Pt2PN3 (P21)

This crystal was modelled from PtN2 (Pa-3) by replacing 25% of the N by As in an ordered pattern, then replacing As by P.

VASP relaxed the cell in r2SCAN, with PBE PAW potentials (N, P, Pt), a 520 eV cutoff, Gaussian smearing of 0.1 eV. That geometry also served for the hybrid HSE06 (VASP). A copy was also relaxed with PBEsol (VASP).

Computing times, on virtual CPUs of a shared Intel Xeon server
Method | k-points | One run
r2SCAN (VASP) | 7×6×7 | not given
r2SCAN (GPAW) | 7×6×7 | 12 min on 8 CPUs
PBEsol (VASP) | 7×6×7 | not given
HSE06 (VASP) | 6×6×6 | not given
One run is the wall time to compute the 12-atom cell from scratch, at fixed geometry with those k-points, plus any analysis of its bands, orbitals and charges, which differs between methods. HSE06 (VASP) takes its exact exchange from every second k-point along each axis.

Spin-orbit coupling is left out of the properties listed below, though the crystal holds Pt. The formation energy's elemental references include orthorhombic P.

Property | r2SCAN | HSE06 | PBEsol
Band gap (eV) | 0.34 | 1.00 | 0.29
Formation energy (eV/atom) | 0.107 | n/a | 0.052
Volume per atom (Å³) | 11.00 | n/a | 10.80
Harmonic-mean electron mass (m_e) | 0.223 | n/a | n/a

In r2SCAN the gap is indirect; the valence edge is mainly N p, Pt d and Pt p; the conduction edge is mainly Pt d. In GPAW, r2SCAN gives a formation energy of 0.171 eV/atom.

At 0 K, the machine-learned potential PET-MAD-S 1.6 finds no imaginary vibration at the zone centre. In r2SCAN it is unstable against its elements.

{"space_group": "P21 (No. 4)", "abc_angstrom": [5.089, 5.087, 5.1], "angles": [90, 91.02, 90], "sites": [["P", "2a", 0.587, 0.413, 0.3373], ["N", "2a", 0.4002, 0.595, 0.1479], ["N", "2a", 0.0794, 0.079, 0.1686], ["N", "2a", 0.0786, 0.4176, 0.6744], ["Pt", "2a", 0.0045, 0.5005, 0.2472], ["Pt", "2a", 0.4996, 0.9948, 0.2427]]}